Relaxed structures: Pb2Sn4Se3Te3

One point defect at a time was put into Pb2Sn4Se3Te3: Te-on-Pb antisite (next to 2 Se and 4 Te); Se-on-Pb antisite (next to 4 Se and 2 Te). The perfect cell has 24 atoms. Its lattice was held, and the atoms relaxed.

A neutral Te-on-Pb antisite (next to 2 Se and 4 Te) in Pb2Sn4Se3Te3 (P2/m), 24-atom cell, relaxed in PBEsol (VASP):
{"group": "C2/m", "cell": {"a": 15.078, "b": 8.729, "c": 13.06, "beta": 124.91}, "sites": [["Pb", "2b", 0, 0.5, 0], ["Pb", "4e", 0.25, 0.25, 0], ["Se", "4h", 0, 0.2617, 0.5], ["Se", "4i", 0.2292, 0.5, 0.8184], ["Se", "4i", 0.2484, 0.5, 0.1663], ["Sn", "4i", 0.0028, 0, 0.6561], ["Sn", "4i", 0.006, 0.5, 0.6629], ["Sn", "8j", 0.2401, 0.252, 0.668], ["Te", "2a", 0, 0, 0], ["Te", "4i", 0.244, 0, 0.498], ["Te", "8j", 0.008, 0.2403, 0.1759]]}

A neutral Te-on-Pb antisite (next to 2 Se and 4 Te) in Pb2Sn4Se3Te3 (P2/m), 24-atom cell, relaxed in LAK (VASP):
{"group": "C2/m", "cell": {"a": 15.676, "b": 9.046, "c": 13.58, "beta": 124.99}, "sites": [["Pb", "2b", 0, 0.5, 0], ["Pb", "4e", 0.25, 0.25, 0], ["Se", "4h", 0, 0.2731, 0.5], ["Se", "4i", 0.2179, 0.5, 0.8179], ["Se", "4i", 0.2417, 0.5, 0.1647], ["Sn", "4i", 0.0103, 0.5, 0.6562], ["Sn", "4i", 0.011, 0, 0.3382], ["Sn", "8j", 0.2408, 0.2359, 0.6731], ["Te", "2a", 0, 0, 0], ["Te", "4i", 0.2397, 0, 0.5038], ["Te", "8j", 0.008, 0.2331, 0.1688]]}

A neutral Te-on-Pb antisite (next to 2 Se and 4 Te) in Pb2Sn4Se3Te3 (P2/m), 24-atom cell, relaxed in PBE (CP2K):
{"group": "C2/m", "cell": {"a": 15.423, "b": 8.924, "c": 13.37, "beta": 124.92}, "sites": [["Pb", "2b", 0, 0.5, 0], ["Pb", "4e", 0.25, 0.25, 0], ["Se", "4h", 0, 0.2622, 0.5], ["Se", "4i", 0.2282, 0.5, 0.8182], ["Se", "4i", 0.2468, 0.5, 0.1648], ["Sn", "4i", 0.001, 0, 0.3429], ["Sn", "4i", 0.0088, 0.5, 0.6633], ["Sn", "8j", 0.2407, 0.2488, 0.668], ["Te", "2a", 0, 0, 0], ["Te", "4i", 0.2432, 0, 0.4979], ["Te", "8j", 0.0075, 0.2389, 0.1732]]}

A neutral Se-on-Pb antisite (next to 4 Se and 2 Te) in Pb2Sn4Se3Te3 (P2/m), 24-atom cell, relaxed in PBEsol (VASP):
{"group": "C2/m", "cell": {"a": 15.078, "b": 8.729, "c": 13.06, "beta": 124.91}, "sites": [["Pb", "2b", 0, 0.5, 0], ["Pb", "4e", 0.25, 0.25, 0], ["Se", "2a", 0, 0, 0], ["Se", "4i", 0.2407, 0.5, 0.4924], ["Se", "8j", 0.0008, 0.263, 0.1761], ["Sn", "4i", 0.0045, 0.5, 0.3228], ["Sn", "4i", 0.0069, 0, 0.333], ["Sn", "8j", 0.2432, 0.2481, 0.3408], ["Te", "4h", 0, 0.2469, 0.5], ["Te", "4i", 0.2293, 0, 0.1627], ["Te", "4i", 0.242, 0, 0.8176]]}

A neutral Se-on-Pb antisite (next to 4 Se and 2 Te) in Pb2Sn4Se3Te3 (P2/m), 24-atom cell, relaxed in LAK (VASP):
{"group": "C2/m", "cell": {"a": 15.676, "b": 9.046, "c": 13.58, "beta": 124.99}, "sites": [["Pb", "2b", 0, 0.5, 0], ["Pb", "4e", 0.25, 0.25, 0], ["Se", "2a", 0, 0, 0], ["Se", "4i", 0.2395, 0.5, 0.5018], ["Se", "8j", 0.0042, 0.2775, 0.183], ["Sn", "4i", 0.0063, 0, 0.6624], ["Sn", "4i", 0.0222, 0.5, 0.3297], ["Sn", "8j", 0.2412, 0.2325, 0.335], ["Te", "4h", 0, 0.2423, 0.5], ["Te", "4i", 0.2187, 0, 0.1556], ["Te", "4i", 0.2436, 0, 0.8239]]}

A neutral Se-on-Pb antisite (next to 4 Se and 2 Te) in Pb2Sn4Se3Te3 (P2/m), 24-atom cell, relaxed in PBE (CP2K):
{"group": "C2/m", "cell": {"a": 15.423, "b": 8.924, "c": 13.37, "beta": 124.92}, "sites": [["Pb", "2b", 0, 0.5, 0], ["Pb", "4e", 0.25, 0.25, 0], ["Se", "2a", 0, 0, 0], ["Se", "4i", 0.2418, 0.5, 0.4937], ["Se", "8j", 0.0006, 0.2648, 0.1758], ["Sn", "4i", 0.0033, 0, 0.3346], ["Sn", "4i", 0.0108, 0.5, 0.3241], ["Sn", "8j", 0.2438, 0.2455, 0.3392], ["Te", "4h", 0, 0.2464, 0.5], ["Te", "4i", 0.226, 0, 0.1598], ["Te", "4i", 0.2432, 0, 0.8196]]}
